Relaxed structures: Fe3CoNi8

In Fe3CoNi8, every Ni atom was replaced by Pd or Pt. Each began in the structure of Fe3CoNi8, and the atoms and the lattice relaxed within its symmetry.

Fe3CoPt8 (P2/m), held on the lattice of Fe3CoNi8, spin-polarized, relaxed in LDA (VASP) (doubtful):
{"group": "P2/m", "cell": {"a": 4.88, "b": 3.434, "c": 7.696, "beta": 107.89}, "sites": [["Co", "1f", 0, 0.5, 0.5], ["Fe", "1d", 0.5, 0, 0], ["Fe", "2m", 0.1717, 0, 0.3363], ["Pt", "1a", 0, 0, 0], ["Pt", "1h", 0.5, 0.5, 0.5], ["Pt", "2m", 0.3117, 0, 0.6553], ["Pt", "2n", 0.1529, 0.5, 0.8237], ["Pt", "2n", 0.3429, 0.5, 0.1659]]}
